Relaxed structures: PtPd3Mn4

A uniaxial stress strained PtPd3Mn4 along [100]. Positive strain is tensile. Indices refer to the conventional cell of the ordered crystal (I4/mmm). On the tetragonal axes of the simpler crystal in which Pd and Pt aren't told apart, [100] is of the type <110>. The atoms and the rest of the lattice relaxed, so that the only stress is the imposed one.

PtPd3Mn4 (I4/mmm), spin-polarized, relaxed in r2SCAN:
{"group": "I4/mmm", "cell": {"a": 4.091, "c": 14.194}, "sites": [["Mn", "8g", 0, 0.5, 0.1247], ["Pd", "2a", 0, 0, 0], ["Pd", "4e", 0, 0, 0.2495], ["Pt", "2b", 0, 0, 0.5]]}

PtPd3Mn4 (I4/mmm), spin-polarized, relaxed in PBEsol:
{"group": "I4/mmm", "cell": {"a": 3.924, "c": 14.474}, "sites": [["Mn", "8g", 0, 0.5, 0.1249], ["Pd", "2a", 0, 0, 0], ["Pd", "4e", 0, 0, 0.2497], ["Pt", "2b", 0, 0, 0.5]]}

PtPd3Mn4 (I4/mmm), spin-polarized, relaxed in HSE06:
{"group": "I4/mmm", "cell": {"a": 4.174, "c": 14.156}, "sites": [["Mn", "8g", 0, 0.5, 0.1247], ["Pd", "2a", 0, 0, 0], ["Pd", "4e", 0, 0, 0.2499], ["Pt", "2b", 0, 0, 0.5]]}

PtPd3Mn4 (I4/mmm), -1.2% uniaxial strain along [100], spin-polarized, relaxed in r2SCAN:
{"group": "Immm", "cell": {"a": 4.042, "b": 4.094, "c": 14.296}, "sites": [["Mn", "4j", 0, 0.5, 0.1247], ["Mn", "4j", 0, 0.5, 0.3753], ["Pd", "2a", 0, 0, 0], ["Pd", "4i", 0, 0, 0.2495], ["Pt", "2c", 0, 0, 0.5]]}

PtPd3Mn4 (I4/mmm), -1.2% uniaxial strain along [100], spin-polarized, relaxed in PBEsol:
{"group": "Immm", "cell": {"a": 3.877, "b": 3.928, "c": 14.569}, "sites": [["Mn", "4j", 0, 0.5, 0.1249], ["Mn", "4j", 0, 0.5, 0.3751], ["Pd", "2a", 0, 0, 0], ["Pd", "4i", 0, 0, 0.2497], ["Pt", "2c", 0, 0, 0.5]]}

PtPd3Mn4 (I4/mmm), -1.2% uniaxial strain along [100], spin-polarized, relaxed in HSE06:
{"group": "Immm", "cell": {"a": 4.123, "b": 4.179, "c": 14.253}, "sites": [["Mn", "4j", 0, 0.5, 0.1248], ["Mn", "4j", 0, 0.5, 0.3753], ["Pd", "2a", 0, 0, 0], ["Pd", "4i", 0, 0, 0.2499], ["Pt", "2c", 0, 0, 0.5]]}

PtPd3Mn4 (I4/mmm), -2.4% uniaxial strain along [100], spin-polarized, relaxed in r2SCAN:
{"group": "Immm", "cell": {"a": 3.993, "b": 4.099, "c": 14.399}, "sites": [["Mn", "4j", 0, 0.5, 0.1247], ["Mn", "4j", 0, 0.5, 0.3754], ["Pd", "2a", 0, 0, 0], ["Pd", "4i", 0, 0, 0.2495], ["Pt", "2c", 0, 0, 0.5]]}

PtPd3Mn4 (I4/mmm), -2.4% uniaxial strain along [100], spin-polarized, relaxed in PBEsol:
{"group": "Immm", "cell": {"a": 3.83, "b": 3.935, "c": 14.661}, "sites": [["Mn", "4j", 0, 0.5, 0.1249], ["Mn", "4j", 0, 0.5, 0.3751], ["Pd", "2a", 0, 0, 0], ["Pd", "4i", 0, 0, 0.2497], ["Pt", "2c", 0, 0, 0.5]]}

PtPd3Mn4 (I4/mmm), -2.4% uniaxial strain along [100], spin-polarized, relaxed in HSE06:
{"group": "Immm", "cell": {"a": 4.073, "b": 4.186, "c": 14.343}, "sites": [["Mn", "4j", 0, 0.5, 0.1248], ["Mn", "4j", 0, 0.5, 0.3754], ["Pd", "2a", 0, 0, 0], ["Pd", "4i", 0, 0, 0.2499], ["Pt", "2c", 0, 0, 0.5]]}

PtPd3Mn4 (I4/mmm), -3.6% uniaxial strain along [100], spin-polarized, relaxed in r2SCAN:
{"group": "Immm", "cell": {"a": 3.943, "b": 4.106, "c": 14.502}, "sites": [["Mn", "4j", 0, 0.5, 0.1247], ["Mn", "4j", 0, 0.5, 0.3754], ["Pd", "2a", 0, 0, 0], ["Pd", "4i", 0, 0, 0.2495], ["Pt", "2c", 0, 0, 0.5]]}

PtPd3Mn4 (I4/mmm), -3.6% uniaxial strain along [100], spin-polarized, relaxed in PBEsol:
{"group": "Immm", "cell": {"a": 3.783, "b": 3.941, "c": 14.766}, "sites": [["Mn", "4j", 0, 0.5, 0.1249], ["Mn", "4j", 0, 0.5, 0.3752], ["Pd", "2a", 0, 0, 0], ["Pd", "4i", 0, 0, 0.2497], ["Pt", "2c", 0, 0, 0.5]]}

PtPd3Mn4 (I4/mmm), -3.6% uniaxial strain along [100], spin-polarized, relaxed in HSE06:
{"group": "Immm", "cell": {"a": 4.023, "b": 4.193, "c": 14.438}, "sites": [["Mn", "4j", 0, 0.5, 0.1247], ["Mn", "4j", 0, 0.5, 0.3754], ["Pd", "2a", 0, 0, 0], ["Pd", "4i", 0, 0, 0.2498], ["Pt", "2c", 0, 0, 0.5]]}

PtPd3Mn4 (I4/mmm), -3.6% uniaxial strain along [100], other dimensions held, spin-polarized, relaxed in r2SCAN:
{"group": "Pmmn", "origin": 2, "cell": {"a": 3.943, "b": 4.091, "c": 14.195}, "sites": [["Mn", "2b", 0.25, 0.75, 0.1248], ["Mn", "2b", 0.25, 0.75, 0.3747], ["Mn", "2b", 0.25, 0.75, 0.6255], ["Mn", "2b", 0.25, 0.75, 0.875], ["Pd", "2a", 0.25, 0.25, 0.0005], ["Pd", "2a", 0.25, 0.25, 0.2496], ["Pd", "2a", 0.25, 0.25, 0.4995], ["Pt", "2a", 0.25, 0.25, 0.7505]]}

PtPd3Mn4 (I4/mmm), -3.6% uniaxial strain along [100], other dimensions held, spin-polarized, relaxed in PBEsol:
{"group": "Immm", "cell": {"a": 3.783, "b": 3.924, "c": 14.474}, "sites": [["Mn", "4j", 0, 0.5, 0.1251], ["Mn", "4j", 0, 0.5, 0.375], ["Pd", "2a", 0, 0, 0], ["Pd", "4i", 0, 0, 0.2497], ["Pt", "2c", 0, 0, 0.5]]}

PtPd3Mn4 (I4/mmm), -3.6% uniaxial strain along [100], other dimensions held, spin-polarized, relaxed in HSE06:
{"group": "Immm", "cell": {"a": 4.023, "b": 4.173, "c": 14.162}, "sites": [["Mn", "4j", 0, 0.5, 0.125], ["Mn", "4j", 0, 0.5, 0.3752], ["Pd", "2a", 0, 0, 0], ["Pd", "4i", 0, 0, 0.2499], ["Pt", "2c", 0, 0, 0.5]]}
